Relaxed structures: TiSi2

Films of TiSi2 with (010) faces were cut to different thicknesses. Each has the bulk's composition, and bare surfaces. The in-plane lattice was held at the bulk's, and all atoms relaxed.

The (010) surface of TiSi2 (Fddd), 6.1 Å film, relaxed in PBEsol (VASP):
9
Lattice="4.8706 0.0003 0 -2.3281 4.154 0 0 0 18.5017" pbc="T T F"
Si 1.271 2.077 6.677
Ti 0 0 7.358
Si 2.435 0 7.925
Si -1.164 2.077 8.341
Ti 1.271 2.077 9.251
Si 0 0 10.161
Si 2.435 0 10.577
Ti -1.164 2.077 11.143
Si 1.271 2.077 11.824

The (010) surface of TiSi2 (Fddd), 8.2 Å film, relaxed in PBEsol (VASP):
12
Lattice="4.8706 0.0003 0 -2.3281 4.154 0 0 0 20.5475" pbc="T T F"
Si 1.271 2.077 6.734
Ti 0 0 7.263
Si 2.435 0 7.891
Si -1.164 2.077 8.363
Ti 1.271 2.077 9.385
Si 0 0 9.967
Si 2.435 0 10.58
Ti -1.164 2.077 11.163
Si 1.271 2.077 12.184
Si 0 0 12.657
Ti 2.435 0 13.285
Si -1.164 2.077 13.813

The (010) surface of TiSi2 (Fddd), 10.2 Å film, relaxed in PBEsol (VASP):
15
Lattice="4.8706 0.0003 0 -2.3281 4.154 0 0 0 22.5933" pbc="T T F"
Si 1.271 2.077 6.678
Ti 0 0 7.241
Si 2.435 0 7.898
Si -1.164 2.077 8.361
Ti 1.271 2.077 9.31
Si 0 0 9.953
Si 2.435 0 10.561
Ti -1.164 2.077 11.297
Si 1.271 2.077 12.032
Si 0 0 12.641
Ti 2.435 0 13.284
Si -1.164 2.077 14.233
Si 1.271 2.077 14.695
Ti 0 0 15.352
Si 2.435 0 15.916

The (010) surface of TiSi2 (Fddd), 12.3 Å film, relaxed in PBEsol (VASP):
18
Lattice="4.8706 0.0003 0 -2.3281 4.154 0 0 0 24.6392" pbc="T T F"
Si 1.271 2.077 6.687
Ti 0 0 7.251
Si 2.435 0 7.915
Si -1.164 2.077 8.364
Ti 1.271 2.077 9.313
Si 0 0 9.96
Si 2.435 0 10.574
Ti -1.164 2.077 11.243
Si 1.271 2.077 12.008
Si 0 0 12.631
Ti 2.435 0 13.396
Si -1.164 2.077 14.065
Si 1.271 2.077 14.679
Ti 0 0 15.326
Si 2.435 0 16.275
Si -1.164 2.077 16.725
Ti 1.271 2.077 17.388
Si 0 0 17.952
